Crystal record: Mg2InN (R-3m)

The starting structure is a calculated one from the Alexandria database (agm001967333).

r2SCAN: meta-GGA DFT (our DFT code), gave the structure
HSE06: hybrid DFT (our DFT code), relaxed for itself

Computing times, on virtual CPUs of a shared AMD EPYC server
Method | k-points | One run
r2SCAN (our DFT code) | 13×13×13 | 43 s on 1 CPU
OFR2 (VASP) | 13×13×13 | not given
r2SCAN+SOC (our DFT code) | 13×13×13 | 98 s on 1 CPU
HSE03 (our DFT code) | 11×11×11 | 32 s on 8 CPUs
HSE06 (our DFT code) | 11×11×11 | 32 s on 8 CPUs
RPA@r2SCAN (VASP) | n/a | not given
One run is the wall time to compute the 4-atom cell from scratch, at fixed geometry with those k-points, plus any analysis of its bands, orbitals and charges, which differs between methods. The RPA's time for a cell covers about twenty starts of its program, on the primitive cell and several k-meshes, which count as one run.

The plasma energy is the unscreened one, from the bands' slopes on the Fermi surface, which was sampled on a fine grid of its own, and not on the k-mesh. It is not the plasmon's energy, which is shifted by transitions between bands. Among metals that have been measured, Drude fits to optical data mostly come within 10% of such values for simple and noble metals. They are up to about 40% lower for transition metals and their compounds, and lower still for strongly correlated ones. The mean over directions is a root mean square, and can be far from the value in any one direction: here the values in the basal plane and along c differ by a factor of up to 3.2. The resistivity is only the part that phonons cause in a perfect, ordered crystal, by the Boltzmann equation with harmonic phonons and no thermal expansion. In tests, half of 74 compounds measured 1.1 to 2 times r2SCAN's value, or 1.2 to 2.1 times PBEsol's, in part from their defects. A quarter measured more, carbides often several times as much, and a few about a third less than was computed. The mean over directions is the inverse of the mean conductivity, and is near a polycrystal's value. HSE06 tends to make a metal's bands too wide and its moments too large, so a GGA is often nearer to measurement.

The crystal is trigonal (R-3m). Its primitive cell in JSON:
{"lattice_angstrom": [[-3.2189, 0.0, 0.0], [1.6095, -2.7877, 0.0], [1.6095, 0.9292, 7.5529]], "species": ["N", "Mg", "Mg", "In"], "fractional": [[0.0, 0.5, 0.5], [0.4237, 0.2119, 0.6356], [0.5763, 0.7881, 0.3644], [0.0, 0.0, 0.0]]}

Formation energy (eV/atom): r2SCAN gives −0.565, HSE06 gives −0.471
Volume per atom (Å³): r2SCAN gives 16.94, HSE06 gives 17.10
Resistivity from phonons at 300 K (mean over directions), in μΩ cm: r2SCAN gives 30.5
Drude plasma energy (mean over directions), in eV: r2SCAN gives 5.10

It has no band gap in r2SCAN, and the states at the Fermi level are mainly In p. It has none in HSE03 or HSE06 either.

At 0 K, r2SCAN finds no imaginary vibration in a supercell of 500 atoms. The RPA's numerical error is about 5 meV per atom in a crystal with a clear gap and 15 in one without, or at times three times that, so it doesn't resolve smaller differences. In RPA@r2SCAN (VASP), at the r2SCAN geometry, this crystal's formation energy from the elements is −0.545 eV/atom.